Relaxed structures: FeO2I

In FeO2I, every I atom was replaced by Cl or Br. Each began in the structure of FeO2I, and the atoms and the lattice relaxed within its symmetry.

FeO2Cl (C2/m), spin-polarized, unstable to distortion according to a learned potential, relaxed in PBEsol (VASP) (doubtful):
{"group": "C2/m", "cell": {"a": 12.551, "b": 3.012, "c": 5.497, "beta": 109.92}, "sites": [["Cl", "4i", 0.2383, 0.5, 0.24], ["Fe", "2a", 0, 0, 0], ["Fe", "2d", 0, 0.5, 0.5], ["O", "4i", 0.06, 0, 0.7354], ["O", "4i", 0.099, 0.5, 0.2103]]}

FeO2Br (C2/m), spin-polarized, relaxed in PBEsol (VASP):
{"group": "C2/m", "cell": {"a": 5.569, "b": 3.109, "c": 6.044, "beta": 100.84}, "sites": [["Br", "2d", 0, 0.5, 0.5], ["Fe", "2a", 0, 0, 0], ["O", "4i", 0.1336, 0.5, 0.8393]]}

FeO2Br (C2/m), held on the lattice of FeO2I, spin-polarized, relaxed in r2SCAN (VASP):
{"group": "C2/m", "cell": {"a": 5.964, "b": 3.19, "c": 6.708, "beta": 115.86}, "sites": [["Br", "2c", 0, 0, 0.5], ["Fe", "2a", 0, 0, 0], ["O", "4i", 0.2424, 0.5, 0.1577]]}

FeO2Br (C2/m), held on the lattice of FeO2I, spin-polarized, relaxed in PBEsol (VASP):
{"group": "C2/m", "cell": {"a": 5.879, "b": 3.151, "c": 6.595, "beta": 114.64}, "sites": [["Br", "2c", 0, 0, 0.5], ["Fe", "2a", 0, 0, 0], ["O", "4i", 0.2395, 0.5, 0.16]]}
